Relaxed structures: InAlPAs

In InAlPAs, a fraction x of the As atoms was replaced by Sb. Every composition used one cell of 16 atoms with 4 of these sites, and the atoms and the lattice relaxed.

InAlPAs (Pm), relaxed in PBE (SIESTA):
{"group": "Pm", "cell": {"a": 7.192, "b": 4.15, "c": 7.202, "beta": 109.43}, "sites": [["Al", "1a", 0.3658, 0, 0.1207], ["Al", "1b", 0.8836, 0.5, 0.1277], ["As", "1a", 0.4946, 0, 0.4827], ["As", "1b", 0.5065, 0.5, 0.0175], ["In", "1a", 0.8817, 0, 0.6275], ["In", "1b", 0.3694, 0.5, 0.6267], ["P", "1a", 0.0046, 0, 0.0148], ["P", "1b", 0.9939, 0.5, 0.4824]]}

In4Al4P4SbAs3 (Cm), relaxed in PBE (SIESTA):
{"group": "Cm", "cell": {"a": 14.536, "b": 8.389, "c": 8.397, "beta": 125.24}, "sites": [["Al", "2a", 0.1271, 0.5, 0.8844], ["Al", "2a", 0.1326, 0, 0.8967], ["Al", "4b", 0.3681, 0.2407, 0.3606], ["As", "2a", 0.4947, 0, 0.5063], ["As", "4b", 0.256, 0.2506, 0.4952], ["In", "2a", 0.1215, 0.5, 0.3689], ["In", "2a", 0.1256, 0, 0.3648], ["In", "4b", 0.3774, 0.2496, 0.8816], ["P", "2a", 0.0054, 0, 0.9935], ["P", "2a", 0.0055, 0.5, 0.9946], ["P", "4b", 0.2447, 0.2497, 0.0045], ["Sb", "2a", 0.4951, 0.5, 0.5068]]}

In2Al2P2SbAs (Pm), relaxed in PBEsol (VASP):
{"group": "Pm", "cell": {"a": 7.203, "b": 4.168, "c": 7.24, "beta": 109.51}, "sites": [["Al", "1a", 0.8713, 0, 0.6464], ["Al", "1b", 0.8667, 0.5, 0.1022], ["As", "1a", 0.5146, 0, 0.5034], ["In", "1a", 0.3749, 0, 0.1182], ["In", "1b", 0.387, 0.5, 0.6351], ["P", "1a", 0.9866, 0, 0.9976], ["P", "1b", 0.5151, 0.5, 0.0048], ["Sb", "1b", 0.9838, 0.5, 0.4924]]}

In2Al2P2SbAs (Pm), relaxed in PBE (SIESTA):
{"group": "Pm", "cell": {"a": 7.335, "b": 4.238, "c": 7.356, "beta": 109.5}, "sites": [["Al", "1a", 0.8664, 0, 0.1029], ["Al", "1b", 0.8717, 0.5, 0.6454], ["As", "1b", 0.5161, 0.5, 0.5044], ["In", "1a", 0.3864, 0, 0.6349], ["In", "1b", 0.3747, 0.5, 0.1183], ["P", "1a", 0.5163, 0, 0.005], ["P", "1b", 0.9849, 0.5, 0.9963], ["Sb", "1a", 0.9836, 0, 0.4928]]}

In4Al4P4Sb3As (Cm), relaxed in PBE (SIESTA):
{"group": "Cm", "cell": {"a": 14.831, "b": 8.547, "c": 8.573, "beta": 125.19}, "sites": [["Al", "2a", 0.3825, 0.5, 0.652], ["Al", "2a", 0.3873, 0, 0.6455], ["Al", "4b", 0.1179, 0.2511, 0.1018], ["As", "2a", 0.4936, 0, 0.5037], ["In", "2a", 0.3683, 0.5, 0.1069], ["In", "2a", 0.3713, 0, 0.1176], ["In", "4b", 0.1292, 0.2591, 0.6396], ["P", "2a", 0.005, 0.5, 0.995], ["P", "2a", 0.0057, 0, 0.9974], ["P", "4b", 0.2441, 0.2503, 0.0053], ["Sb", "2a", 0.4946, 0.5, 0.5042], ["Sb", "4b", 0.2546, 0.2496, 0.4922]]}

InAlPSb (Pm), relaxed in PBEsol (VASP):
{"group": "Pm", "cell": {"a": 7.354, "b": 4.236, "c": 7.386, "beta": 109.41}, "sites": [["Al", "1a", 0.8871, 0, 0.6524], ["Al", "1b", 0.8661, 0.5, 0.0993], ["In", "1a", 0.3708, 0, 0.1068], ["In", "1b", 0.3756, 0.5, 0.6455], ["P", "1a", 0.9882, 0, 0.997], ["P", "1b", 0.5163, 0.5, 0.006], ["Sb", "1a", 0.5142, 0, 0.5031], ["Sb", "1b", 0.9817, 0.5, 0.4899]]}

InAlPSb (Pm), relaxed in PBE (SIESTA):
{"group": "Pm", "cell": {"a": 7.492, "b": 4.31, "c": 7.501, "beta": 109.42}, "sites": [["Al", "1a", 0.8861, 0, 0.6511], ["Al", "1b", 0.8659, 0.5, 0.1006], ["In", "1a", 0.3707, 0, 0.1068], ["In", "1b", 0.3759, 0.5, 0.6447], ["P", "1a", 0.9863, 0, 0.9955], ["P", "1b", 0.5176, 0.5, 0.006], ["Sb", "1a", 0.5152, 0, 0.5037], ["Sb", "1b", 0.9822, 0.5, 0.4916]]}
